Relaxed structures: H4NF

One point defect at a time was put into H4NF: H vacancy (site 1 of 2); H vacancy (site 2 of 2); F vacancy. The perfect cell has 36 atoms. Its lattice was held, and the atoms relaxed.

A neutral H vacancy (site 1 of 2) in H4NF (P63mc), 36-atom cell, spin-polarized, relaxed in r2SCAN (VASP):
35
Lattice="0 0 7.128 0 7.6449 0 -6.6207 3.8224 0" pbc="T T T"
F -6.603 6.36 -0.001
F -2.225 6.36 -0.001
H -4.414 2.612 1.52
H -6.607 6.329 1.66
H -2.22 6.329 1.66
N -4.414 10.178 2.563
N -6.616 6.324 2.702
N -2.212 6.324 2.702
H -5.261 9.672 2.896
H -3.567 9.672 2.896
H -0.856 2.017 3.036
H -4.414 3.491 2.974
H -1.351 5.839 3.036
H -6.609 7.308 3.047
H -2.218 7.308 3.047
H -5.775 5.823 3.055
H -3.052 5.823 3.055
F -6.599 8.888 3.537
F -2.229 8.888 3.537
F -4.414 5.008 3.609
H -2.249 1.307 5.199
H -4.414 4.943 5.217
H -6.578 8.952 5.199
N -2.263 1.34 6.242
N -4.414 5.206 6.228
N -6.564 8.985 6.242
H -1.396 1.805 6.583
H -3.1 1.888 6.554
H -0.811 5.627 6.583
H -6.533 8.014 6.607
H -2.294 8.014 6.607
H -5.727 9.533 6.554
H -5.315 5.505 6.667
H -3.513 5.505 6.667
F -4.414 2.764 7.008

A neutral H vacancy (site 1 of 2) in H4NF (P63mc), 36-atom cell, spin-polarized, relaxed in PBE (VASP):
35
Lattice="0 0 7.2134 0 7.6991 0 -6.6676 3.8495 0" pbc="T T T"
F -6.655 6.404 0.002
F -2.235 6.404 0.002
H -4.445 2.66 1.566
H -6.643 6.388 1.674
H -2.247 6.388 1.674
N -4.445 2.579 2.614
N -6.653 6.388 2.726
N -2.237 6.388 2.726
H -5.3 9.767 2.947
H -3.59 9.767 2.947
H -4.445 3.549 3.029
H -0.855 2.053 3.064
H -5.807 5.884 3.089
H -3.083 5.884 3.089
H -1.368 5.902 3.064
H -6.648 7.382 3.071
H -2.242 7.382 3.071
F -6.648 8.974 3.578
F -2.242 8.974 3.578
F -4.445 5.062 3.654
H -2.245 1.312 5.249
H -6.645 9.011 5.249
H -4.445 4.924 5.315
N -2.257 1.338 6.301
N -4.445 5.135 6.341
N -6.633 9.037 6.301
H -3.094 1.891 6.617
H -5.796 9.59 6.617
H -1.381 1.805 6.652
H -0.841 5.655 6.652
H -6.595 8.055 6.668
H -2.295 8.055 6.668
H -5.343 5.47 6.766
H -3.547 5.47 6.766
F -4.445 2.807 7.092

A neutral H vacancy (site 2 of 2) in H4NF (P63mc), 36-atom cell, spin-polarized, relaxed in r2SCAN (VASP):
{"group": "P31m", "cell": {"a": 7.645, "c": 7.128}, "sites": [["F", "1a", 0, 0, 0.0548], ["F", "2b", "1/3", "2/3", 0.004], ["F", "3c", 0, 0.336, 0.5088], ["H", "2b", "1/3", "2/3", 0.7789], ["H", "3c", 0, 0.1384, 0.5342], ["H", "3c", 0, 0.2021, 0.0887], ["H", "3c", 0, 0.3433, 0.2709], ["H", "6d", 0.1285, 0.4615, 0.0747], ["H", "6d", 0.2049, 0.5386, 0.5839], ["N", "1a", 0, 0, 0.5383], ["N", "2b", "1/3", "2/3", 0.6322], ["N", "3c", 0, 0.3354, 0.126]]}

A neutral F vacancy in H4NF (P63mc), 36-atom cell, spin-polarized, relaxed in r2SCAN (VASP):
{"group": "P31m", "cell": {"a": 7.645, "c": 7.128}, "sites": [["F", "2b", "1/3", "2/3", 0.0043], ["F", "3c", 0, 0.3336, 0.5022], ["H", "1a", 0, 0, 0.7655], ["H", "2b", "1/3", "2/3", 0.772], ["H", "3c", 0, 0.1295, 0.5722], ["H", "3c", 0, 0.2091, 0.0776], ["H", "3c", 0, 0.3354, 0.2734], ["H", "6d", 0.1295, 0.4655, 0.0777], ["H", "6d", 0.2048, 0.5381, 0.5775], ["N", "1a", 0, 0, 0.6191], ["N", "2b", "1/3", "2/3", 0.6259], ["N", "3c", 0, 0.3375, 0.1268]]}

A neutral F vacancy in H4NF (P63mc), 36-atom cell, spin-polarized, relaxed in PBE (VASP):
{"group": "P31m", "cell": {"a": 7.699, "c": 7.213}, "sites": [["F", "2b", "1/3", "2/3", 0.0037], ["F", "3c", 0, 0.3331, 0.5011], ["H", "1a", 0, 0, 0.766], ["H", "2b", "1/3", "2/3", 0.7715], ["H", "3c", 0, 0.1297, 0.5734], ["H", "3c", 0, 0.2083, 0.0778], ["H", "3c", 0, 0.3346, 0.2731], ["H", "6d", 0.1297, 0.465, 0.0778], ["H", "6d", 0.2047, 0.5379, 0.5775], ["N", "1a", 0, 0, 0.6205], ["N", "2b", "1/3", "2/3", 0.6259], ["N", "3c", 0, 0.3366, 0.1268]]}
